Relaxed structures: Mg2Cu3Ga

The amount of Sn in Mg2Cu3Ga was varied, by putting it in place of one Ga atom in cells of 36 and 24 atoms. In each cell the atoms and the lattice relaxed.

Mg2Cu3Ga (P63/mmc), relaxed in HSE06:
{"group": "P6_3/mmc", "cell": {"a": 5.125, "c": 7.914}, "sites": [["Cu", "6h", 0.1714, 0.3429, 0.75], ["Ga", "2a", 0, 0, 0], ["Mg", "4f", "1/3", "2/3", 0.0601]]}

Sn substituting for Ga in Mg2Cu3Ga (P63/mmc), 16.7% Sn, relaxed in r2SCAN:
{"group": "R-3", "cell": {"a": 8.752, "c": 24.03}, "sites": [["Cu", "18f", 0.0003, 0.8256, 0.9127], ["Cu", "18f", 0.0012, 0.8304, 0.2507], ["Cu", "18f", 0.0015, 0.1711, 0.417], ["Ga", "3b", 0, 0, 0.5], ["Ga", "6c", 0, 0, 0.1682], ["Ga", "6c", 0, 0, 0.334], ["Mg", "18f", 0, 0.3344, 0.1874], ["Mg", "18f", 0.0003, 0.3384, 0.9788], ["Sn", "3a", 0, 0, 0]]}

Sn substituting for Ga in Mg2Cu3Ga (P63/mmc), 16.7% Sn, relaxed in PBEsol:
{"group": "R-3", "cell": {"a": 8.723, "c": 23.947}, "sites": [["Cu", "18f", 0.0003, 0.1746, 0.9127], ["Cu", "18f", 0.0012, 0.1708, 0.2508], ["Cu", "18f", 0.0015, 0.8305, 0.417], ["Ga", "3b", 0, 0, 0.5], ["Ga", "6c", 0, 0, 0.1683], ["Ga", "6c", 0, 0, 0.334], ["Mg", "18f", 0, 0.3344, 0.8124], ["Mg", "18f", 0.0003, 0.662, 0.9788], ["Sn", "3a", 0, 0, 0]]}

Sn substituting for Ga in Mg2Cu3Ga (P63/mmc), 16.7% Sn, relaxed in HSE06:
{"group": "R-3", "cell": {"a": 8.861, "c": 24.223}, "sites": [["Cu", "18f", 0.0006, 0.1742, 0.9128], ["Cu", "18f", 0.0011, 0.1705, 0.2509], ["Cu", "18f", 0.0017, 0.8306, 0.4171], ["Ga", "3b", 0, 0, 0.5], ["Ga", "6c", 0, 0, 0.1684], ["Ga", "6c", 0, 0, 0.3342], ["Mg", "18f", 0.0001, 0.3344, 0.8132], ["Mg", "18f", 0.0004, 0.6625, 0.9795], ["Sn", "3a", 0, 0, 0]]}

Sn substituting for Ga in Mg2Cu3Ga (P63/mmc), 25% Sn, relaxed in r2SCAN:
{"group": "P-3m1", "cell": {"a": 5.064, "c": 16.093}, "sites": [["Cu", "6i", 0.1714, 0.3428, 0.3771], ["Cu", "6i", 0.1726, 0.3452, 0.8672], ["Ga", "1b", 0, 0, 0.5], ["Ga", "2c", 0, 0, 0.2546], ["Mg", "2d", "1/3", "2/3", 0.0365], ["Mg", "2d", "1/3", "2/3", 0.2237], ["Mg", "2d", "1/3", "2/3", 0.53], ["Mg", "2d", "1/3", "2/3", 0.7147], ["Sn", "1a", 0, 0, 0]]}

Sn substituting for Ga in Mg2Cu3Ga (P63/mmc), 25% Sn, relaxed in PBEsol:
{"group": "P-3m1", "cell": {"a": 5.047, "c": 16.034}, "sites": [["Cu", "6i", 0.1714, 0.3427, 0.3771], ["Cu", "6i", 0.1725, 0.3451, 0.8673], ["Ga", "1b", 0, 0, 0.5], ["Ga", "2c", 0, 0, 0.2546], ["Mg", "2d", "1/3", "2/3", 0.0365], ["Mg", "2d", "1/3", "2/3", 0.2235], ["Mg", "2d", "1/3", "2/3", 0.5301], ["Mg", "2d", "1/3", "2/3", 0.7145], ["Sn", "1a", 0, 0, 0]]}

Sn substituting for Ga in Mg2Cu3Ga (P63/mmc), 25% Sn, relaxed in HSE06:
{"group": "P-3m1", "cell": {"a": 5.134, "c": 16.173}, "sites": [["Cu", "6i", 0.1713, 0.3426, 0.3771], ["Cu", "6i", 0.1722, 0.3445, 0.8675], ["Ga", "1b", 0, 0, 0.5], ["Ga", "2c", 0, 0, 0.2548], ["Mg", "2d", "1/3", "2/3", 0.0348], ["Mg", "2d", "1/3", "2/3", 0.2243], ["Mg", "2d", "1/3", "2/3", 0.5294], ["Mg", "2d", "1/3", "2/3", 0.7156], ["Sn", "1a", 0, 0, 0]]}
